Relaxed structures: WC

In WC, one W atom in 18 was replaced by Mn or Nb. All runs used one cell of 36 atoms, in which the atoms and the lattice relaxed.

Mn substituting for W in WC (P-6m2), 1 in 18, relaxed in r2SCAN:
{"group": "R3m", "cell": {"a": 8.708, "c": 16.932}, "sites": [["C", "9b", 0.2195, 0.1098, 0.9184], ["C", "9b", 0.2197, 0.1098, 0.0815], ["C", "9b", 0.2217, 0.1108, 0.2498], ["C", "9b", 0.2218, 0.4436, 0.2503], ["C", "9b", 0.2221, 0.4442, 0.0831], ["C", "9b", 0.2222, 0.1111, 0.7502], ["Mn", "3a", 0, 0, 0.0001], ["W", "3a", 0, 0, 0.1651], ["W", "3a", 0, 0, 0.3331], ["W", "3a", 0, 0, 0.5002], ["W", "3a", 0, 0, 0.6669], ["W", "3a", 0, 0, 0.8348], ["W", "18c", 0.0008, 0.3338, 0.8333], ["W", "18c", 0.0021, 0.3347, 0.6666]]}

Mn substituting for W in WC (P-6m2), 1 in 18, relaxed in PBEsol:
{"group": "R3m", "cell": {"a": 8.667, "c": 16.881}, "sites": [["C", "9b", 0.219, 0.1095, 0.9185], ["C", "9b", 0.2191, 0.1096, 0.0815], ["C", "9b", 0.2216, 0.1108, 0.2498], ["C", "9b", 0.2218, 0.4436, 0.2503], ["C", "9b", 0.2221, 0.4442, 0.0832], ["C", "9b", 0.2222, 0.4444, 0.4168], ["Mn", "3a", 0, 0, 0.0001], ["W", "3a", 0, 0, 0.1652], ["W", "3a", 0, 0, 0.3331], ["W", "3a", 0, 0, 0.5002], ["W", "3a", 0, 0, 0.6669], ["W", "3a", 0, 0, 0.8346], ["W", "18c", 0.0008, 0.3338, 0.8333], ["W", "18c", 0.0021, 0.3349, 0.6666]]}

Mn substituting for W in WC (P-6m2), 1 in 18, relaxed in HSE06:
{"group": "R3m", "cell": {"a": 8.666, "c": 16.867}, "sites": [["C", "9b", 0.2192, 0.1096, 0.9186], ["C", "9b", 0.2194, 0.1097, 0.0814], ["C", "9b", 0.2216, 0.1108, 0.2498], ["C", "9b", 0.2218, 0.4435, 0.2502], ["C", "9b", 0.222, 0.4441, 0.0831], ["C", "9b", 0.2222, 0.1111, 0.7502], ["Mn", "3a", 0, 0, 0.0001], ["W", "3a", 0, 0, 0.165], ["W", "3a", 0, 0, 0.3331], ["W", "3a", 0, 0, 0.5002], ["W", "3a", 0, 0, 0.6669], ["W", "3a", 0, 0, 0.8348], ["W", "18c", 0.0008, 0.3338, 0.8333], ["W", "18c", 0.0023, 0.3348, 0.6666]]}

Mn substituting for W in WC (P-6m2), 1 in 18, relaxed in HSEsol:
{"group": "R3m", "cell": {"a": 8.624, "c": 16.799}, "sites": [["C", "9b", 0.2187, 0.1094, 0.9187], ["C", "9b", 0.2189, 0.1095, 0.0813], ["C", "9b", 0.2216, 0.1108, 0.2498], ["C", "9b", 0.2217, 0.4435, 0.2502], ["C", "9b", 0.2221, 0.4441, 0.0831], ["C", "9b", 0.2222, 0.1111, 0.7502], ["Mn", "3a", 0, 0, 0.0001], ["W", "3a", 0, 0, 0.1651], ["W", "3a", 0, 0, 0.3331], ["W", "3a", 0, 0, 0.5002], ["W", "3a", 0, 0, 0.6669], ["W", "3a", 0, 0, 0.8347], ["W", "18c", 0.0008, 0.3338, 0.8333], ["W", "18c", 0.0023, 0.3349, 0.6666]]}

Nb substituting for W in WC (P-6m2), 1 in 18, relaxed in r2SCAN:
{"group": "R3m", "cell": {"a": 8.756, "c": 17.037}, "sites": [["C", "9b", 0.2207, 0.4414, 0.7515], ["C", "9b", 0.2208, 0.4415, 0.5818], ["C", "9b", 0.2218, 0.1109, 0.5833], ["C", "9b", 0.222, 0.111, 0.4166], ["C", "9b", 0.2221, 0.4442, 0.9168], ["C", "9b", 0.2222, 0.4444, 0.4167], ["Nb", "3a", 0, 0, 0], ["W", "3a", 0, 0, 0.1667], ["W", "3a", 0, 0, 0.3333], ["W", "3a", 0, 0, 0.5], ["W", "3a", 0, 0, 0.6667], ["W", "3a", 0, 0, 0.8333], ["W", "18c", 0, 0.3338, 0.1667], ["W", "18c", 0.0007, 0.3334, 0.3333]]}

Nb substituting for W in WC (P-6m2), 1 in 18, relaxed in PBEsol:
{"group": "R3m", "cell": {"a": 8.713, "c": 16.984}, "sites": [["C", "9b", 0.2208, 0.4415, 0.7513], ["C", "9b", 0.2208, 0.4416, 0.582], ["C", "9b", 0.2218, 0.1109, 0.5833], ["C", "9b", 0.222, 0.111, 0.4166], ["C", "9b", 0.2221, 0.4442, 0.9167], ["C", "9b", 0.2222, 0.4444, 0.4167], ["Nb", "3a", 0, 0, 0], ["W", "3a", 0, 0, 0.1667], ["W", "3a", 0, 0, 0.3333], ["W", "3a", 0, 0, 0.5], ["W", "3a", 0, 0, 0.6667], ["W", "3a", 0, 0, 0.8334], ["W", "18c", 0.0001, 0.3338, 0.1667], ["W", "18c", 0.0006, 0.3335, 0.3333]]}

Nb substituting for W in WC (P-6m2), 1 in 18, relaxed in HSE06:
{"group": "R3m", "cell": {"a": 8.715, "c": 16.977}, "sites": [["C", "9b", 0.2208, 0.4416, 0.7514], ["C", "9b", 0.2209, 0.4417, 0.5819], ["C", "9b", 0.2218, 0.1109, 0.5833], ["C", "9b", 0.222, 0.111, 0.4166], ["C", "9b", 0.2221, 0.4442, 0.9168], ["C", "9b", 0.2222, 0.1111, 0.75], ["Nb", "3a", 0, 0, 0], ["W", "3a", 0, 0, 0.1667], ["W", "3a", 0, 0, 0.3333], ["W", "3a", 0, 0, 0.5], ["W", "3a", 0, 0, 0.6667], ["W", "3a", 0, 0, 0.8334], ["W", "18c", 0.0004, 0.3333, 0.5], ["W", "18c", 0.0006, 0.3334, 0.3333]]}

Nb substituting for W in WC (P-6m2), 1 in 18, relaxed in HSEsol:
{"group": "R3m", "cell": {"a": 8.674, "c": 16.908}, "sites": [["C", "9b", 0.2208, 0.4416, 0.7514], ["C", "9b", 0.2209, 0.4417, 0.5819], ["C", "9b", 0.2218, 0.1109, 0.5833], ["C", "9b", 0.222, 0.111, 0.4166], ["C", "9b", 0.2221, 0.4442, 0.9168], ["C", "9b", 0.2222, 0.4444, 0.4167], ["Nb", "3a", 0, 0, 0], ["W", "3a", 0, 0, 0.1667], ["W", "3a", 0, 0, 0.3333], ["W", "3a", 0, 0, 0.5], ["W", "3a", 0, 0, 0.6667], ["W", "3a", 0, 0, 0.8334], ["W", "18c", 0, 0.3337, 0.1667], ["W", "18c", 0.0006, 0.3334, 0.3333]]}
